Computed properties of Nb3Ru2Al3 (Pmm2)

Nb3Ru2Al3 was modelled from Ti3Ru2Al3 (Pmm2; itself made from Ti3Al5 by substitution) by replacing Ti by Nb.

The geometry is from PBE (VASP, 450 eV cutoff) under symmetry constraints. Values from the machine-learned potential PET-OMat-S follow a separate relaxation.

Computing times, on virtual CPUs of a shared server
Method | k-points | One run
PBE (VASP) | 11×8×4 | 2.4 min on 2 CPUs
revTPSS (VASP) | 11×8×4 | 3.3 min on 16 CPUs
PET-OMat-S | n/a | under 1 s on 1 CPU
One run is the wall time to compute the 8-atom cell from scratch, at fixed geometry with those k-points, plus any analysis of its bands, orbitals and charges, which differs between methods.

The density of states is a broadened average over interpolated bands, and can be 20% or more from the value at the Fermi level itself.

Property | PBE | PET-OMat-S
Formation energy (eV/atom) | −0.338 | −0.327
Volume per atom (Å³) | 15.79 | 15.88
Bulk modulus (GPa) | n/a | 172
Density of states at E_F (states/eV per atom) | 0.60 | n/a

It has no band gap in PBE, and the states at the Fermi level are mainly Nb d and Ru d.

At 0 K, PET-OMat-S finds no imaginary vibration in a supercell of 64 atoms.

The crystal is orthorhombic (Pmm2). Its primitive cell in fractional coordinates:
a, b, c = 3.311, 4.359, 8.753 Å; α, β, γ = 90°, 90°, 90°
Al 0 0.5 0.2465
Al 0.5 0 0.2397
Al 0.5 0 0.7568
Nb 0 0 0.4993
Nb 0.5 0.5 0.989
Nb 0.5 0.5 0.4977
Ru 0 0.5 0.762
Ru 0 0 0.009